Computed properties of PtAuAg2 (R-3m)

The starting structure is a calculated one from the Alexandria database (agm003166398).

How was it computed?
We optimised the atoms and lattice with plane-wave r2SCAN in VASP, keeping the symmetry. For comparison we relaxed it with PBEsol (Quantum ESPRESSO) and the machine-learned potential PET-MAD-S 1.6.

Computing times, on virtual CPUs of a shared AMD EPYC server
Method | k-points | One run
r2SCAN (VASP) | 16×16×16 | not given
PBEsol (Quantum ESPRESSO) | 16×16×16 | 3.8 min on 8 CPUs
PET-MAD-S 1.6 | n/a | under 1 s on 1 CPU
One run is the wall time to compute the 4-atom cell from scratch, at fixed geometry with those k-points, plus any analysis of its bands, orbitals and charges, which differs between methods.

The Fermi velocity is from interpolated bands, which at times puts it 10 to 20% too low. The density of states is a broadened average over interpolated bands, and can be 20% or more from the value at the Fermi level itself. The k-mesh alone can make changes of about 3% in the density of states, so its trend here is hardly resolved.

Where are the atoms?
data_PtAuAg2
_symmetry_space_group_name_H-M 'R-3m'
_symmetry_Int_Tables_number 166
_cell_length_a 2.841
_cell_length_b 2.841
_cell_length_c 28.637
_cell_angle_alpha 90
_cell_angle_beta 90
_cell_angle_gamma 120
loop_
_atom_site_label
_atom_site_fract_x
_atom_site_fract_y
_atom_site_fract_z
Ag1 0 0 0.2517
Pt1 0 0 0
Au1 0 0 0.5

What is known of its stability?
At 0 K, PET-MAD-S 1.6 finds no imaginary vibration in a supercell of 64 atoms.

What does the calculation predict?
Property | r2SCAN | PBEsol | PET-MAD-S 1.6
Formation energy (eV/atom) | −0.065 | −0.043 | −0.044
Volume per atom (Å³) | 16.68 | 16.15 | 16.81
Bulk modulus (GPa) | n/a | n/a | 134
Density of states at E_F (states/eV per atom) | 0.33 | 0.34 | n/a
Mean Fermi velocity (10⁵ m/s) | 10.0 | 9.5 | n/a

It has no band gap in r2SCAN.